Relaxed structures: Mn7P4

One point defect at a time was put into Mn7P4: Mn vacancy (11-fold site); C interstitial. The perfect cell has 33 atoms. Its lattice was held, and the atoms relaxed.

Mn7P4 (P-6m2), spin-polarized, relaxed in PBEsol:
{"group": "P-6m2", "cell": {"a": 6.787, "c": 3.152}, "sites": [["Mn", "1a", 0, 0, 0], ["Mn", "3j", 0.5381, 0.0763, 0], ["Mn", "3k", 0.1988, 0.3975, 0.5], ["P", "1c", "1/3", "2/3", 0], ["P", "3k", 0.352, 0.176, 0.5]]}

A neutral Mn vacancy (11-fold site) in Mn7P4 (P-6m2), 33-atom cell, spin-polarized, relaxed in PBEsol:
32
Lattice="6.7874 0 3.1517 -3.3937 5.878 3.1517 -3.3937 -5.878 3.1517" pbc="T T T"
Mn 0.025 -0.008 3.138
Mn 3.37 0.455 3.124
Mn 1.346 -3.113 3.155
P -3.372 -1.972 3.152
P 3.412 -1.948 3.178
Mn -3.414 0.464 3.179
Mn -2.102 2.733 3.18
Mn -3.374 5.86 3.165
P -1.593 -4.801 4.642
P -0.017 -2.092 4.647
P 1.602 -4.845 4.707
Mn -3.405 -3.563 4.694
Mn -4.766 -1.181 4.698
Mn -2.011 -1.165 4.695
P -1.791 1.035 4.748
P 1.792 1.043 4.726
P 4.973 1.048 4.728
Mn 0.001 2.345 4.73
P 3.387 3.804 4.729
Mn -1.357 4.702 4.728
Mn 1.363 4.705 4.725
Mn 3.397 -3.554 4.76
Mn 2.034 -1.16 4.757
Mn 4.777 -1.148 4.761
P -4.984 1.061 4.809
P -3.426 3.78 4.813
Mn -1.317 -3.155 6.286
Mn 1.285 -3.153 6.276
P -3.394 -1.981 6.277
Mn 0.035 -0.02 6.303
Mn -3.419 0.39 6.3
Mn 2.074 2.718 6.321

A neutral Mn vacancy (11-fold site) in Mn7P4 (P-6m2), 33-atom cell, spin-polarized, relaxed in r2SCAN (doubtful):
32
Lattice="6.9572 0 3.2996 -3.4786 6.0251 3.2996 -3.4786 -6.0251 3.2996" pbc="T T T"
Mn 1.353 -3.161 3.297
P -3.428 -2.037 3.3
Mn -0.029 -0.023 3.313
Mn -3.476 0.388 3.303
Mn 3.469 0.41 3.291
Mn -2.099 2.816 3.308
P 0.014 3.989 3.297
P 1.628 -4.951 4.928
Mn -3.465 -3.614 4.94
Mn 3.48 -3.609 4.938
Mn -4.853 -1.237 4.939
P -5.184 1.007 4.927
P 1.811 1.045 4.948
P 5.14 1.049 4.949
P -3.466 3.981 4.931
Mn -1.358 4.801 4.949
Mn 1.386 4.831 4.933
P -1.702 -5.014 4.968
P 0.015 -2.039 4.972
Mn -2.092 -1.209 4.961
Mn 2.124 -1.204 4.959
Mn 4.876 -1.217 4.959
P -1.856 1.066 4.971
Mn -0.012 2.409 4.966
P 3.479 3.935 4.951
Mn 3.484 -5.989 6.586
Mn -1.376 -3.225 6.583
Mn 1.405 -3.209 6.596
Mn 0.006 -0.003 6.599
Mn -3.543 0.409 6.602
Mn 2.105 2.804 6.615
P 0.03 4.019 6.602

A neutral C interstitial in Mn7P4 (P-6m2), 33-atom cell, spin-polarized, relaxed in PBEsol:
34
Lattice="6.7874 0 3.1517 -3.3937 5.878 3.1517 -3.3937 -5.878 3.1517" pbc="T T T"
Mn -0.032 0.156 3.013
Mn -1.376 -3.236 3.061
P 3.338 -1.959 3.145
Mn 3.356 0.409 3.141
Mn -2.123 2.737 3.114
Mn 2.011 2.642 3.193
P -1.641 -4.871 4.695
P 1.586 -4.871 4.733
Mn -3.397 -3.519 4.713
Mn 3.341 -3.519 4.715
P -0.028 -2.598 4.714
Mn -4.778 -1.175 4.711
Mn -1.882 -1.195 4.702
Mn 1.827 -1.195 4.725
Mn 4.723 -1.175 4.717
C -0.028 -0.778 4.714
P -5.026 1.022 4.694
P 4.971 1.022 4.734
P -1.879 1.063 4.671
Mn -0.028 2.323 4.714
P -3.422 3.816 4.749
P 3.367 3.816 4.679
Mn -1.399 4.692 4.707
Mn 1.344 4.692 4.721
P 1.824 1.064 4.756
Mn -2.066 2.642 6.234
P -3.393 -1.959 6.283
P 3.366 -1.947 6.29
Mn -3.411 0.409 6.286
Mn 3.366 0.413 6.29
Mn 2.067 2.737 6.314
Mn 3.366 5.843 6.29
Mn 1.321 -3.236 6.367
Mn -0.023 0.156 6.414

A neutral C interstitial in Mn7P4 (P-6m2), 33-atom cell, spin-polarized, relaxed in r2SCAN (doubtful):
34
Lattice="6.9572 0 3.2996 -3.4786 6.0251 3.2996 -3.4786 -6.0251 3.2996" pbc="T T T"
Mn -0.058 0.191 3.247
Mn -1.472 -3.306 3.269
P 3.433 -2.005 3.319
Mn 3.432 0.375 3.292
Mn 1.993 2.747 3.288
Mn -2.131 2.84 3.267
P -1.731 -5.023 4.925
P 1.675 -5.023 4.945
Mn -3.519 -3.626 4.926
Mn 3.462 -3.626 4.944
P -0.028 -2.652 4.935
Mn -4.877 -1.225 4.909
Mn -1.989 -1.194 4.915
C -0.028 -0.904 4.935
P -5.157 1.028 4.932
P 5.1 1.028 4.938
P -1.92 1.148 4.909
Mn -0.028 2.446 4.935
P 3.455 3.928 4.879
Mn -1.415 4.786 4.938
Mn 1.358 4.786 4.932
Mn 1.933 -1.194 4.955
Mn 4.82 -1.225 4.961
P 1.864 1.148 4.961
P -3.511 3.928 4.991
Mn 1.415 -3.306 6.601
P -3.49 -2.005 6.551
P 3.45 -2.03 6.585
Mn 0.002 0.191 6.623
Mn -3.489 0.375 6.578
Mn 3.45 0.383 6.585
Mn -2.05 2.747 6.582
Mn 2.075 2.84 6.603
Mn 3.45 5.959 6.585
